Triclinic KFeSi3O8 from first principles

The starting structure is that of NaAlSi3O8 (P-1), with Al replaced by Fe, and Na replaced by K.

Method
VASP relaxed the atoms and the lattice in PBE+U, with PBE PAW potentials (O, Si, K_sv, Fe_pv), a 520 eV cutoff, Gaussian smearing of 0.05 eV, U = 5.3 eV on Fe d and 4×4×3 k-points along the computed cell's own vectors. r2SCAN was run once at that geometry, with no U, from the same starting spins. The spins are collinear and spin–orbit coupling is left out, so no moment has an orbital part. An atom's moment is the part within a sphere round it, so the atoms' moments needn't add up to the cell's. In a test, such moments on V to Ni lay typically 0.2 to 0.4 μB from measured ordered moments. In a test, a search of spin orders like the one below ended with antiparallel spins for three in four known antiferromagnets, and with parallel ones for seven in eight ferromagnets.

Computing times, on virtual CPUs of a shared server
Method | k-points | Work | Runs | Total CPU time
PBE+U (VASP) | 4×4×3 | 1 cell of 26 atoms, relaxed | 5 | 3.3 h
r2SCAN (VASP) | 4×4×3 | 1 cell of 26 atoms, fixed geometry | 1 | 1.8 h
A total includes any relaxation, mostly from another method's geometry, and further runs for band edges, spin states, other properties or references, whose cells and meshes can differ.

The PBE+U formation energy is against the pure elements, each relaxed by the same method but with no U on Fe. It includes the fitted corrections of Wang et al. (2021) that the Materials Project uses: −0.687 eV for each O and −2.256 eV for each Fe. In a test on known compounds, such values lay typically 0.05 eV per atom from measured enthalpies, and over 0.18 in one case of ten. It doesn't show whether the crystal is stable against other compounds.

Structure
The crystal is triclinic (P-1). Its 26-atom cell in POSCAR format:
KFeSi3O8
1.0
7.4696 -0.1738 0.0893
-1.5828 7.5624 0.0508
-2.2437 -3.784 6.9543
O Si K Fe
16 6 2 2
Direct
0.0349 0.1377 0.8571
0.9651 0.8623 0.1429
0.7114 0.3711 0.3543
0.2886 0.6289 0.6457
0.7892 0.329 0.0422
0.2108 0.671 0.9578
0.7405 0.0196 0.3075
0.2595 0.9804 0.6925
0.7444 0.2893 0.6353
0.2556 0.7107 0.3647
0.725 0.655 0.2586
0.275 0.345 0.7415
0.5976 0.9156 0.6808
0.4024 0.0844 0.3192
0.5785 0.7018 0.954
0.4215 0.2982 0.046
0.7546 0.8099 0.1676
0.2454 0.1901 0.8324
0.6626 0.4089 0.1673
0.3374 0.5911 0.8327
0.6428 0.1837 0.4043
0.3572 0.8163 0.5957
0.8623 0.7071 0.7312
0.1377 0.2929 0.2688
0.7899 0.177 0.7998
0.2101 0.823 0.2002

Spin moments in μB, in the same order of atoms:
PBE+U: 0.10 −0.10 0.00 0.00 0.11 −0.11 0.00 0.00 0.12 −0.12 0.00 0.00 0.12 −0.12 0.00 0.00 −0.01 0.01 0.01 −0.01 0.00 0.00 0.00 0.00 4.28 −4.28
r2SCAN: 0.14 −0.14 0.00 0.00 0.14 −0.14 0.00 0.00 0.15 −0.15 0.00 0.00 0.16 −0.16 0.00 0.00 −0.01 0.01 0.01 −0.01 0.00 0.00 0.00 0.00 4.10 −4.10

Results
Net spin moment of the 26-atom cell: PBE+U gives 0.00 μB, r2SCAN gives 0.00 μB
Formation energy: PBE+U gives −2.884 eV/atom
Volume: PBE+U gives 15.17 Å³ per atom

In PBE+U the state given has antiparallel spins that cancel, and a gap at the computed k-points. Its spins started with sizes of 5 μB on Fe. The crystal was first relaxed from a start with parallel spins, and one other pattern of signs was then tried at that geometry. That lay 6 meV per atom of Fe below the first state, so it was relaxed in its turn and is the one given. The first had parallel spins, with a net moment of 10.00 μB for this cell. So small a difference leaves the true order open. The relaxation kept the symmetry of the atoms and their starting spins. Any distortions of under 0.02 Å were then averaged out.